Relaxed structures: AgGaS2

The crystal structure of AgGaS2 was changed from Pmn21 to I-42d or P-4m2. The composition was held, and the atoms and the lattice relaxed within each structure's symmetry.

AgGaS2 (Pmn21), relaxed in r2SCAN (VASP):
{"group": "Pmn2_1", "cell": {"a": 3.855, "b": 8.052, "c": 5.613}, "sites": [["Ag", "2a", 0, 0.3641, 0.0011], ["Ga", "2a", 0, 0.8716, 0.9799], ["S", "2a", 0, 0.1052, 0.7294], ["S", "2a", 0, 0.6378, 0.7897]]}

AgGaS2 (Pmn21), relaxed in PBEsol (VASP):
{"group": "Pmn2_1", "cell": {"a": 3.855, "b": 7.898, "c": 5.571}, "sites": [["Ag", "2a", 0, 0.36, 0.0067], ["Ga", "2a", 0, 0.8694, 0.9788], ["S", "2a", 0, 0.109, 0.7304], ["S", "2a", 0, 0.631, 0.7841]]}
